Relaxed structures: Co2OS

In Co2OS, every Co atom was replaced by Fe, Ni or Cd. Each began in the structure of Co2OS, and the atoms and the lattice relaxed within its symmetry.

Cd2OS (P3m1), relaxed in PBEsol (VASP):
{"group": "P3m1", "cell": {"a": 3.846, "c": 6.329}, "sites": [["Cd", "1a", 0, 0, 0.0378], ["Cd", "1b", "1/3", "2/3", 0.4708], ["O", "1a", 0, 0, 0.383], ["S", "1b", "1/3", "2/3", 0.869]]}
